Relaxed structures: Ru4GeSi3

In Ru4GeSi3, every Ru atom was replaced by Fe or Os. Each began in the structure of Ru4GeSi3, and the atoms and the lattice relaxed within its symmetry.

Fe4GeSi3 (R3), relaxed in LDA (GPAW):
{"group": "R3", "cell": {"a": 6.235, "c": 7.703}, "sites": [["Fe", "3a", 0, 0, 0.1394], ["Fe", "9b", 0.0127, 0.7562, 0.6197], ["Ge", "3a", 0, 0, 0.8416], ["Si", "9b", 0.11, 0.3964, 0.0533]]}
